Relaxed structures: Hf2SSe3

Biaxial strain was applied to Hf2SSe3 in the (0001) plane. Positive strain is tensile. The atoms and the rest of the lattice relaxed, so that the only stress is the imposed one.

Hf2SSe3 (P-3m1), relaxed in PBE+D3(BJ) (VASP):
{"group": "P-3m1", "cell": {"a": 3.685, "c": 24.008}, "sites": [["Hf", "2c", 0, 0, 0.127], ["Hf", "2c", 0, 0, 0.3716], ["S", "2d", "1/3", "2/3", 0.6862], ["Se", "2d", "1/3", "2/3", 0.1935], ["Se", "2d", "1/3", "2/3", 0.4391], ["Se", "2d", "1/3", "2/3", 0.9395]]}

Hf2SSe3 (P-3m1), -2% biaxial strain in the (0001) plane, relaxed in PBE+D3(BJ) (VASP):
{"group": "P-3m1", "cell": {"a": 3.611, "c": 24.194}, "sites": [["Hf", "2c", 0, 0, 0.1269], ["Hf", "2c", 0, 0, 0.3717], ["S", "2d", "1/3", "2/3", 0.6872], ["Se", "2d", "1/3", "2/3", 0.1942], ["Se", "2d", "1/3", "2/3", 0.4399], ["Se", "2d", "1/3", "2/3", 0.9405]]}

Hf2SSe3 (P-3m1), -1% biaxial strain in the (0001) plane, relaxed in PBE+D3(BJ) (VASP):
{"group": "P-3m1", "cell": {"a": 3.648, "c": 24.1}, "sites": [["Hf", "2c", 0, 0, 0.127], ["Hf", "2c", 0, 0, 0.3717], ["S", "2d", "1/3", "2/3", 0.6867], ["Se", "2d", "1/3", "2/3", 0.1938], ["Se", "2d", "1/3", "2/3", 0.4395], ["Se", "2d", "1/3", "2/3", 0.94]]}

Hf2SSe3 (P-3m1), +1% biaxial strain in the (0001) plane, relaxed in PBE+D3(BJ) (VASP):
{"group": "P-3m1", "cell": {"a": 3.722, "c": 23.911}, "sites": [["Hf", "2c", 0, 0, 0.127], ["Hf", "2c", 0, 0, 0.3716], ["S", "2d", "1/3", "2/3", 0.6856], ["Se", "2d", "1/3", "2/3", 0.1931], ["Se", "2d", "1/3", "2/3", 0.4388], ["Se", "2d", "1/3", "2/3", 0.9391]]}

Hf2SSe3 (P-3m1), +2% biaxial strain in the (0001) plane, relaxed in PBE+D3(BJ) (VASP):
{"group": "P-3m1", "cell": {"a": 3.759, "c": 23.808}, "sites": [["Hf", "2c", 0, 0, 0.1271], ["Hf", "2c", 0, 0, 0.3716], ["S", "2d", "1/3", "2/3", 0.6851], ["Se", "2d", "1/3", "2/3", 0.1928], ["Se", "2d", "1/3", "2/3", 0.4384], ["Se", "2d", "1/3", "2/3", 0.9387]]}

Hf2SSe3 (P-3m1), +2% biaxial strain in the (0001) plane, other dimensions held, relaxed in PBE+D3(BJ) (VASP):
{"group": "P-3m1", "cell": {"a": 3.759, "c": 24.008}, "sites": [["Hf", "2c", 0, 0, 0.127], ["Hf", "2c", 0, 0, 0.3716], ["S", "2d", "1/3", "2/3", 0.6847], ["Se", "2d", "1/3", "2/3", 0.1922], ["Se", "2d", "1/3", "2/3", 0.4379], ["Se", "2d", "1/3", "2/3", 0.9383]]}
